Relaxed structures: ZrTi3NbN5

Biaxial strain was applied to ZrTi3NbN5 in the (001) plane. Positive strain is tensile. The atoms and the rest of the lattice relaxed, so that the only stress is the imposed one.

ZrTi3NbN5 (I4mm), relaxed in rev-vdW-DF2 (CP2K):
{"group": "I4mm", "cell": {"a": 3.091, "c": 21.813}, "sites": [["N", "2a", 0, 0, 0.0993], ["N", "2a", 0, 0, 0.2991], ["N", "2a", 0, 0, 0.5037], ["N", "2a", 0, 0, 0.6979], ["N", "2a", 0, 0, 0.9003], ["Nb", "2a", 0, 0, 0.1998], ["Ti", "2a", 0, 0, 0.005], ["Ti", "2a", 0, 0, 0.5987], ["Ti", "2a", 0, 0, 0.7956], ["Zr", "2a", 0, 0, 0.4008]]}

ZrTi3NbN5 (I4mm), -1.2% biaxial strain in the (001) plane, relaxed in r2SCAN (VASP):
{"group": "I4mm", "cell": {"a": 3.049, "c": 21.933}, "sites": [["N", "2a", 0, 0, 0.0999], ["N", "2a", 0, 0, 0.2996], ["N", "2a", 0, 0, 0.5033], ["N", "2a", 0, 0, 0.6973], ["N", "2a", 0, 0, 0.9003], ["Nb", "2a", 0, 0, 0.2008], ["Ti", "2a", 0, 0, 0.0053], ["Ti", "2a", 0, 0, 0.5982], ["Ti", "2a", 0, 0, 0.7946], ["Zr", "2a", 0, 0, 0.4009]]}

ZrTi3NbN5 (I4mm), -1.2% biaxial strain in the (001) plane, relaxed in PBEsol (VASP):
{"group": "I4mm", "cell": {"a": 3.027, "c": 21.725}, "sites": [["N", "2a", 0, 0, 0.0997], ["N", "2a", 0, 0, 0.2991], ["N", "2a", 0, 0, 0.5035], ["N", "2a", 0, 0, 0.6978], ["N", "2a", 0, 0, 0.9001], ["Nb", "2a", 0, 0, 0.2001], ["Ti", "2a", 0, 0, 0.0049], ["Ti", "2a", 0, 0, 0.5985], ["Ti", "2a", 0, 0, 0.7954], ["Zr", "2a", 0, 0, 0.4008]]}

ZrTi3NbN5 (I4mm), -1.2% biaxial strain in the (001) plane, relaxed in rev-vdW-DF2 (CP2K):
{"group": "I4mm", "cell": {"a": 3.054, "c": 21.927}, "sites": [["N", "2a", 0, 0, 0.0996], ["N", "2a", 0, 0, 0.2994], ["N", "2a", 0, 0, 0.5036], ["N", "2a", 0, 0, 0.6975], ["N", "2a", 0, 0, 0.9001], ["Nb", "2a", 0, 0, 0.2003], ["Ti", "2a", 0, 0, 0.0051], ["Ti", "2a", 0, 0, 0.5983], ["Ti", "2a", 0, 0, 0.7951], ["Zr", "2a", 0, 0, 0.401]]}

ZrTi3NbN5 (I4mm), +1.2% biaxial strain in the (001) plane, relaxed in r2SCAN (VASP):
{"group": "I4mm", "cell": {"a": 3.123, "c": 21.693}, "sites": [["N", "2a", 0, 0, 0.0992], ["N", "2a", 0, 0, 0.2988], ["N", "2a", 0, 0, 0.5035], ["N", "2a", 0, 0, 0.6981], ["N", "2a", 0, 0, 0.9004], ["Nb", "2a", 0, 0, 0.1997], ["Ti", "2a", 0, 0, 0.005], ["Ti", "2a", 0, 0, 0.5989], ["Ti", "2a", 0, 0, 0.7957], ["Zr", "2a", 0, 0, 0.4005]]}

ZrTi3NbN5 (I4mm), +1.2% biaxial strain in the (001) plane, relaxed in PBEsol (VASP):
{"group": "I4mm", "cell": {"a": 3.101, "c": 21.512}, "sites": [["N", "2a", 0, 0, 0.099], ["N", "2a", 0, 0, 0.2986], ["N", "2a", 0, 0, 0.5037], ["N", "2a", 0, 0, 0.6984], ["N", "2a", 0, 0, 0.9004], ["Nb", "2a", 0, 0, 0.1993], ["Ti", "2a", 0, 0, 0.0046], ["Ti", "2a", 0, 0, 0.5991], ["Ti", "2a", 0, 0, 0.7964], ["Zr", "2a", 0, 0, 0.4006]]}

ZrTi3NbN5 (I4mm), +1.2% biaxial strain in the (001) plane, relaxed in rev-vdW-DF2 (CP2K):
{"group": "I4mm", "cell": {"a": 3.128, "c": 21.702}, "sites": [["N", "2a", 0, 0, 0.0989], ["N", "2a", 0, 0, 0.2988], ["N", "2a", 0, 0, 0.5038], ["N", "2a", 0, 0, 0.6983], ["N", "2a", 0, 0, 0.9004], ["Nb", "2a", 0, 0, 0.1993], ["Ti", "2a", 0, 0, 0.0048], ["Ti", "2a", 0, 0, 0.599], ["Ti", "2a", 0, 0, 0.7961], ["Zr", "2a", 0, 0, 0.4006]]}

ZrTi3NbN5 (I4mm), +2.4% biaxial strain in the (001) plane, relaxed in r2SCAN (VASP):
{"group": "I4mm", "cell": {"a": 3.16, "c": 21.573}, "sites": [["N", "2a", 0, 0, 0.0988], ["N", "2a", 0, 0, 0.2986], ["N", "2a", 0, 0, 0.5037], ["N", "2a", 0, 0, 0.6985], ["N", "2a", 0, 0, 0.9005], ["Nb", "2a", 0, 0, 0.1992], ["Ti", "2a", 0, 0, 0.0048], ["Ti", "2a", 0, 0, 0.5992], ["Ti", "2a", 0, 0, 0.7962], ["Zr", "2a", 0, 0, 0.4005]]}

ZrTi3NbN5 (I4mm), +2.4% biaxial strain in the (001) plane, relaxed in PBEsol (VASP):
{"group": "I4mm", "cell": {"a": 3.137, "c": 21.409}, "sites": [["N", "2a", 0, 0, 0.0987], ["N", "2a", 0, 0, 0.2983], ["N", "2a", 0, 0, 0.5038], ["N", "2a", 0, 0, 0.6988], ["N", "2a", 0, 0, 0.9005], ["Nb", "2a", 0, 0, 0.1989], ["Ti", "2a", 0, 0, 0.0044], ["Ti", "2a", 0, 0, 0.5993], ["Ti", "2a", 0, 0, 0.7968], ["Zr", "2a", 0, 0, 0.4005]]}

ZrTi3NbN5 (I4mm), +2.4% biaxial strain in the (001) plane, relaxed in rev-vdW-DF2 (CP2K):
{"group": "I4mm", "cell": {"a": 3.165, "c": 21.591}, "sites": [["N", "2a", 0, 0, 0.0985], ["N", "2a", 0, 0, 0.2985], ["N", "2a", 0, 0, 0.5039], ["N", "2a", 0, 0, 0.6986], ["N", "2a", 0, 0, 0.9005], ["Nb", "2a", 0, 0, 0.199], ["Ti", "2a", 0, 0, 0.0046], ["Ti", "2a", 0, 0, 0.5992], ["Ti", "2a", 0, 0, 0.7965], ["Zr", "2a", 0, 0, 0.4006]]}

ZrTi3NbN5 (I4mm), +2.4% biaxial strain in the (001) plane, other dimensions held, relaxed in r2SCAN (VASP):
{"group": "I4mm", "cell": {"a": 3.16, "c": 21.81}, "sites": [["N", "2a", 0, 0, 0.0992], ["N", "2a", 0, 0, 0.2987], ["N", "2a", 0, 0, 0.5036], ["N", "2a", 0, 0, 0.6982], ["N", "2a", 0, 0, 0.9005], ["Nb", "2a", 0, 0, 0.1995], ["Ti", "2a", 0, 0, 0.0053], ["Ti", "2a", 0, 0, 0.599], ["Ti", "2a", 0, 0, 0.7956], ["Zr", "2a", 0, 0, 0.4004]]}

ZrTi3NbN5 (I4mm), +2.4% biaxial strain in the (001) plane, other dimensions held, relaxed in PBEsol (VASP):
{"group": "I4mm", "cell": {"a": 3.137, "c": 21.618}, "sites": [["N", "2a", 0, 0, 0.099], ["N", "2a", 0, 0, 0.2984], ["N", "2a", 0, 0, 0.5038], ["N", "2a", 0, 0, 0.6985], ["N", "2a", 0, 0, 0.9004], ["Nb", "2a", 0, 0, 0.1992], ["Ti", "2a", 0, 0, 0.0048], ["Ti", "2a", 0, 0, 0.5992], ["Ti", "2a", 0, 0, 0.7963], ["Zr", "2a", 0, 0, 0.4005]]}

ZrTi3NbN5 (I4mm), +2.4% biaxial strain in the (001) plane, other dimensions held, relaxed in rev-vdW-DF2 (CP2K):
{"group": "I4mm", "cell": {"a": 3.165, "c": 21.814}, "sites": [["N", "2a", 0, 0, 0.0989], ["N", "2a", 0, 0, 0.2986], ["N", "2a", 0, 0, 0.5038], ["N", "2a", 0, 0, 0.6983], ["N", "2a", 0, 0, 0.9005], ["Nb", "2a", 0, 0, 0.1992], ["Ti", "2a", 0, 0, 0.0051], ["Ti", "2a", 0, 0, 0.599], ["Ti", "2a", 0, 0, 0.796], ["Zr", "2a", 0, 0, 0.4006]]}
